Relaxed structures: Co8GeSi7

In Co8GeSi7, every Co atom was replaced by Ni, Ru or Ir. Each began in the structure of Co8GeSi7, and the atoms and the lattice relaxed within its symmetry.

Ru8GeSi7 (R3), held on the lattice of Co8GeSi7, relaxed in PBE (VASP):
{"group": "R3", "cell": {"a": 6.293, "c": 15.478}, "sites": [["Ge", "3a", 0, 0, 0.5783], ["Ru", "3a", 0, 0, 0.4277], ["Ru", "3a", 0, 0, 0.9291], ["Ru", "9b", 0.0193, 0.2581, 0.19], ["Ru", "9b", 0.0234, 0.2635, 0.6913], ["Si", "3a", 0, 0, 0.0783], ["Si", "9b", 0.1059, 0.7099, 0.4734], ["Si", "9b", 0.1062, 0.7099, 0.9742]]}
